Relaxed structures from a DFT study of 2H-MoTe2 (P63/mmc) with P on 6.25% of the Te sites (1.6×10²¹ cm⁻³); bulk layered crystal, periodic array of neutral dopants, at the undoped r2SCAN+rVV10 lattice

They can include metastable forms, forms that only their symmetry keeps from distorting, and reference structures, such as a clean host or a free molecule. Many lattices were held, and may come from another functional.

A doped cell (Mo8PTe15), relaxed in r2SCAN+rVV10 on the undoped crystal's lattice:
{"group": "P3m1", "cell": {"a": 7.084, "c": 14.181}, "sites": [["Mo", "1a", 0, 0, 0.2528], ["Mo", "1c", "2/3", "1/3", 0.7427], ["Mo", "3d", 0.0004, 0.5002, 0.2542], ["Mo", "3d", 0.1604, 0.3209, 0.7433], ["P", "1a", 0, 0, 0.6479], ["Te", "1a", 0, 0, 0.8777], ["Te", "1c", "2/3", "1/3", 0.1271], ["Te", "1c", "2/3", "1/3", 0.3803], ["Te", "3d", 0.0022, 0.5011, 0.618], ["Te", "3d", 0.1656, 0.3312, 0.3805], ["Te", "3d", 0.1672, 0.3344, 0.1267], ["Te", "3d", 0.5004, 0.0008, 0.8693]]}
